Relaxed structures: TaN

A uniaxial stress strained TaN along [0001]. Positive strain is tensile. The atoms and the rest of the lattice relaxed, so that the only stress is the imposed one.

TaN (P-62m), -1.6% uniaxial strain along [0001], relaxed in PBEsol (GPAW):
{"group": "P-62m", "cell": {"a": 5.203, "c": 2.851}, "sites": [["N", "3f", 0, 0.3927, 0], ["Ta", "1a", 0, 0, 0], ["Ta", "2d", "1/3", "2/3", 0.5]]}

TaN (P-62m), -0.8% uniaxial strain along [0001], relaxed in PBEsol (GPAW):
{"group": "P-62m", "cell": {"a": 5.194, "c": 2.874}, "sites": [["N", "3f", 0, 0.393, 0], ["Ta", "1a", 0, 0, 0], ["Ta", "2d", "1/3", "2/3", 0.5]]}

TaN (P-62m), +0.8% uniaxial strain along [0001], relaxed in PBEsol (GPAW):
{"group": "P-62m", "cell": {"a": 5.175, "c": 2.92}, "sites": [["N", "3f", 0, 0.3937, 0], ["Ta", "1a", 0, 0, 0], ["Ta", "2d", "1/3", "2/3", 0.5]]}

TaN (P-62m), +1.6% uniaxial strain along [0001], relaxed in PBEsol (GPAW):
{"group": "P-62m", "cell": {"a": 5.166, "c": 2.943}, "sites": [["N", "3f", 0, 0.394, 0], ["Ta", "1a", 0, 0, 0], ["Ta", "2d", "1/3", "2/3", 0.5]]}

TaN (P-62m), +1.6% uniaxial strain along [0001], other dimensions held, relaxed in PBEsol (GPAW):
{"group": "P-62m", "cell": {"a": 5.185, "c": 2.943}, "sites": [["N", "3f", 0, 0.3935, 0], ["Ta", "1a", 0, 0, 0], ["Ta", "2d", "1/3", "2/3", 0.5]]}
